Relaxed structures: BaSrCa2Sb2O

Films of BaSrCa2Sb2O with (100) faces were cut to different thicknesses. Each has the bulk's composition, and bare surfaces. Indices refer to the conventional cell of the ordered crystal (I4mm). The in-plane lattice was held at the bulk's, and all atoms relaxed.

BaSrCa2Sb2O (I4mm), relaxed in r2SCAN+rVV10:
{"group": "I4mm", "cell": {"a": 4.823, "c": 17.337}, "sites": [["Ba", "2a", 0, 0, 0.999], ["Ca", "4b", 0, 0.5, 0.3272], ["O", "2a", 0, 0, 0.8197], ["Sb", "2a", 0, 0, 0.1987], ["Sb", "2a", 0, 0, 0.4576], ["Sr", "2a", 0, 0, 0.6687]]}

The (100) surface of BaSrCa2Sb2O (I4mm), 4.8 Å film, relaxed in r2SCAN:
14
Lattice="17.4655 0 0 0 4.8423 0 0 0 15.3939" pbc="T T F"
Ba 9.523 2.421 5.337
Ca 5.186 0 5.956
O 4.807 2.421 6.11
Sb 12.633 2.421 6.556
Sb 8.08 0 7.082
Sr 2.625 2.421 7.116
Ca 14.751 0 7.359
Ca 6.019 2.421 8.035
Sr 11.358 0 8.278
Sb 16.813 2.421 8.312
Sb 3.9 0 8.838
O 13.54 0 9.284
Ca 13.919 2.421 9.438
Ba 0.79 0 10.057

The (100) surface of BaSrCa2Sb2O (I4mm), 4.8 Å film, relaxed in PBEsol:
14
Lattice="17.24 0 0 0 4.7878 0 0 0 15.3939" pbc="T T F"
Ba 9.388 2.394 5.394
Ca 5.137 0 5.946
O 4.76 2.394 6.105
Sb 12.456 2.394 6.601
Sb 7.98 0 7.13
Sr 2.585 2.394 7.065
Ca 14.554 0 7.356
Ca 5.934 2.394 8.038
Sr 11.205 0 8.329
Sb 16.6 2.394 8.264
Sb 3.836 0 8.793
O 13.38 0 9.289
Ca 13.757 2.394 9.447
Ba 0.768 0 10

The (100) surface of BaSrCa2Sb2O (I4mm), 4.8 Å film, relaxed in r2SCAN+rVV10:
14
Lattice="17.3367 0 0 0 4.8233 0 0 0 15.3939" pbc="T T F"
Ba 9.454 2.412 5.324
Ca 5.146 0 5.946
O 4.772 2.412 6.104
Sb 12.543 2.412 6.562
Sb 8.026 0 7.081
Sr 2.593 2.412 7.11
Ca 14.647 0 7.358
Ca 5.979 2.412 8.036
Sr 11.261 0 8.284
Sb 16.694 2.412 8.313
Sb 3.875 0 8.832
O 13.44 0 9.29
Ca 13.814 2.412 9.448
Ba 0.785 0 10.07

The (100) surface of BaSrCa2Sb2O (I4mm), 7.2 Å film, relaxed in r2SCAN:
21
Lattice="17.4655 0 0 0 4.8423 0 0 0 17.7879" pbc="T T F"
Ca 14.506 0 6.443
Ba 9.064 2.421 6.501
Sb 12.305 2.421 6.532
Sb 16.839 2.421 6.484
Ca 5.588 0 6.56
O 5.223 2.421 6.63
Sr 2.73 2.421 6.678
Sb 3.405 0 8.894
Sb 7.961 0 8.894
Sr 11.895 0 8.894
O 14.485 0 8.894
Ba 17.308 0 8.894
Ca 5.653 2.421 8.894
Ca 14.528 2.421 8.894
Sr 2.73 2.421 11.11
Ca 5.588 0 11.227
O 5.223 2.421 11.158
Ca 14.506 0 11.345
Ba 9.064 2.421 11.287
Sb 12.305 2.421 11.256
Sb 16.839 2.421 11.304

The (100) surface of BaSrCa2Sb2O (I4mm), 7.2 Å film, relaxed in PBEsol:
21
Lattice="17.24 0 0 0 4.7878 0 0 0 17.7879" pbc="T T F"
Ca 5.536 0 6.548
Ca 14.303 0 6.491
Ba 8.898 2.394 6.536
Sb 16.616 2.394 6.547
O 5.193 2.394 6.639
Sb 12.127 2.394 6.553
Sr 2.731 2.394 6.688
Sb 3.384 0 8.894
Sb 7.88 0 8.894
Sr 11.69 0 8.894
O 14.281 0 8.894
Ba 17.101 0 8.894
Ca 5.603 2.394 8.894
Ca 14.315 2.394 8.894
Sr 2.731 2.394 11.1
O 5.193 2.394 11.149
Ca 5.536 0 11.24
Sb 12.127 2.394 11.234
Sb 16.616 2.394 11.24
Ca 14.303 0 11.297
Ba 8.898 2.394 11.252

The (100) surface of BaSrCa2Sb2O (I4mm), 7.2 Å film, relaxed in r2SCAN+rVV10:
21
Lattice="17.3367 0 0 0 4.8233 0 0 0 17.7879" pbc="T T F"
Ca 14.39 0 6.45
Ba 8.961 2.412 6.494
Sb 12.2 2.412 6.541
Sb 16.711 2.412 6.496
Ca 5.562 0 6.554
O 5.222 2.412 6.63
Sr 2.722 2.412 6.671
Sb 3.391 0 8.894
Sb 7.92 0 8.894
Sr 11.773 0 8.894
O 14.37 0 8.894
Ba 17.186 0 8.894
Ca 5.627 2.412 8.894
Ca 14.41 2.412 8.894
Sr 2.722 2.412 11.116
Ca 5.562 0 11.234
O 5.222 2.412 11.158
Sb 12.2 2.412 11.247
Ca 14.39 0 11.338
Ba 8.961 2.412 11.294
Sb 16.711 2.412 11.292

The (100) surface of BaSrCa2Sb2O (I4mm), 9.6 Å film, relaxed in r2SCAN:
28
Lattice="17.4655 0 0 0 4.8423 0 0 0 20.1818" pbc="T T F"
Ba 9.196 2.421 6.22
Ca 5.419 0 6.382
O 5.052 2.421 6.386
Ca 14.65 0 6.637
Sr 2.613 2.421 6.736
Sb 12.396 2.421 6.707
Sb 16.8 2.421 6.869
Sb 7.967 0 8.262
Ca 5.679 2.421 8.665
Sb 3.43 0 8.803
Sr 11.824 0 8.885
Ca 14.524 2.421 9.052
O 14.455 0 9.169
Ba 17.402 0 9.193
O 5.722 2.421 11.012
Ba 8.669 2.421 10.989
Ca 5.791 0 11.129
Sr 3.091 2.421 11.297
Sb 12.163 2.421 11.379
Ca 14.412 0 11.517
Sb 16.7 2.421 11.92
Sb 8.068 0 13.313
Sr 11.346 0 13.446
Sb 3.663 0 13.475
Ca 5.917 2.421 13.545
O 13.785 0 13.796
Ca 14.152 2.421 13.8
Ba 0.463 0 13.962

The (100) surface of BaSrCa2Sb2O (I4mm), 9.6 Å film, relaxed in PBEsol:
28
Lattice="17.24 0 0 0 4.7878 0 0 0 20.1818" pbc="T T F"
Ba 9.053 2.394 6.276
Ca 5.373 0 6.391
O 5.004 2.394 6.404
Ca 14.441 0 6.7
Sr 2.592 2.394 6.742
Sb 12.218 2.394 6.775
Sb 16.58 2.394 6.911
Sb 7.877 0 8.305
Ca 5.615 2.394 8.669
Sb 3.392 0 8.794
Sr 11.647 0 8.931
Ca 14.34 2.394 9.086
O 14.267 0 9.181
Ba 17.185 0 9.202
O 5.647 2.394 11
Ba 8.565 2.394 10.98
Ca 5.72 0 11.096
Sr 3.027 2.394 11.251
Sb 12.012 2.394 11.387
Ca 14.235 0 11.513
Sb 16.497 2.394 11.876
Sb 7.96 0 13.27
Sb 3.598 0 13.406
Sr 11.212 0 13.44
Ca 5.821 2.394 13.482
O 13.624 0 13.778
Ca 13.993 2.394 13.791
Ba 0.433 0 13.906

The (100) surface of BaSrCa2Sb2O (I4mm), 9.6 Å film, relaxed in r2SCAN+rVV10:
28
Lattice="17.3367 0 0 0 4.8233 0 0 0 20.1818" pbc="T T F"
Ba 9.095 2.412 6.229
Ca 5.406 0 6.393
O 5.051 2.412 6.397
Ca 14.524 0 6.635
Sr 2.605 2.412 6.729
Sb 12.284 2.412 6.724
Sb 16.676 2.412 6.861
Sb 7.925 0 8.305
Ca 5.646 2.412 8.681
Sb 3.41 0 8.803
Sr 11.707 0 8.898
Ca 14.414 2.412 9.051
O 14.349 0 9.161
Ba 17.274 0 9.181
O 5.68 2.412 11.02
Ba 8.605 2.412 11.001
Ca 5.746 0 11.131
Sr 3.039 2.412 11.284
Sb 12.078 2.412 11.379
Ca 14.314 0 11.501
Sb 16.593 2.412 11.877
Sb 8.007 0 13.321
Sb 3.615 0 13.457
Sr 11.273 0 13.453
Ca 5.856 2.412 13.546
O 13.72 0 13.785
Ca 14.074 2.412 13.788
Ba 0.427 0 13.952

The (100) surface of BaSrCa2Sb2O (I4mm), 12.0 Å film, relaxed in r2SCAN:
35
Lattice="17.4655 0 0 0 4.8423 0 0 0 22.5757" pbc="T T F"
Ca 14.519 0 6.357
Ba 9.072 2.421 6.395
Sb 16.809 2.421 6.412
Sb 12.286 2.421 6.525
Ca 5.528 0 6.607
O 5.165 2.421 6.642
Sr 2.688 2.421 6.777
Sb 7.987 0 8.682
Sr 11.86 0 8.833
O 14.445 0 8.849
Ba 17.317 0 8.809
Ca 14.528 2.421 8.804
Ca 5.698 2.421 8.906
Sb 3.432 0 8.973
Ca 5.735 0 11.288
Ca 14.501 0 11.288
Sr 2.716 2.421 11.288
O 5.748 2.421 11.288
Ba 8.782 2.421 11.288
Sb 12.248 2.421 11.288
Sb 16.756 2.421 11.288
Sb 3.432 0 13.602
Sr 11.86 0 13.742
O 14.445 0 13.727
Ca 5.698 2.421 13.67
Ba 17.317 0 13.767
Ca 14.528 2.421 13.772
Sb 7.987 0 13.894
Sr 2.688 2.421 15.799
O 5.165 2.421 15.934
Ca 5.528 0 15.969
Sb 12.286 2.421 16.05
Ca 14.519 0 16.218
Ba 9.072 2.421 16.18
Sb 16.809 2.421 16.164

The (100) surface of BaSrCa2Sb2O (I4mm), 12.0 Å film, relaxed in PBEsol:
35
Lattice="17.24 0 0 0 4.7878 0 0 0 22.5757" pbc="T T F"
Ca 14.328 0 6.422
Ba 8.935 2.394 6.459
Sb 16.577 2.394 6.473
Ca 5.466 0 6.638
Sb 12.118 2.394 6.58
O 5.103 2.394 6.673
Sr 2.654 2.394 6.819
Sb 7.897 0 8.719
Ba 17.102 0 8.838
Ca 14.341 2.394 8.839
Sr 11.687 0 8.869
O 14.257 0 8.874
Ca 5.632 2.394 8.925
Sb 3.395 0 8.997
Ca 5.673 0 11.288
Ca 14.317 0 11.288
Sr 2.71 2.394 11.288
O 5.662 2.394 11.288
Ba 8.663 2.394 11.288
Sb 12.085 2.394 11.288
Sb 16.552 2.394 11.288
Sb 3.395 0 13.579
Sr 11.687 0 13.707
O 14.257 0 13.702
Ba 17.102 0 13.738
Ca 5.632 2.394 13.65
Ca 14.341 2.394 13.737
Sb 7.897 0 13.857
Sr 2.654 2.394 15.757
Ca 5.466 0 15.938
O 5.103 2.394 15.903
Sb 12.118 2.394 15.996
Ba 8.935 2.394 16.117
Sb 16.577 2.394 16.103
Ca 14.328 0 16.154

The (100) surface of BaSrCa2Sb2O (I4mm), 12.0 Å film, relaxed in r2SCAN+rVV10:
35
Lattice="17.3367 0 0 0 4.8233 0 0 0 22.5757" pbc="T T F"
Ca 14.403 0 6.37
Ba 8.977 2.412 6.398
Sb 16.682 2.412 6.428
Sb 12.182 2.412 6.545
Ca 5.504 0 6.611
O 5.156 2.412 6.648
Sr 2.673 2.412 6.776
Sb 7.941 0 8.704
Sr 11.747 0 8.846
Ba 17.194 0 8.822
Ca 14.416 2.412 8.816
O 14.336 0 8.859
Ca 5.663 2.412 8.912
Sb 3.411 0 8.974
Ca 5.695 0 11.288
Ca 14.392 0 11.288
Sr 2.722 2.412 11.288
O 5.683 2.412 11.288
Ba 8.721 2.412 11.288
Sb 12.156 2.412 11.288
Sb 16.642 2.412 11.288
Sb 3.411 0 13.602
Sr 11.747 0 13.729
O 14.336 0 13.717
Ca 5.663 2.412 13.664
Ba 17.194 0 13.754
Ca 14.416 2.412 13.759
Sb 7.941 0 13.871
Sr 2.673 2.412 15.799
O 5.156 2.412 15.928
Ca 5.504 0 15.965
Sb 12.182 2.412 16.03
Sb 16.682 2.412 16.148
Ca 14.403 0 16.206
Ba 8.977 2.412 16.178
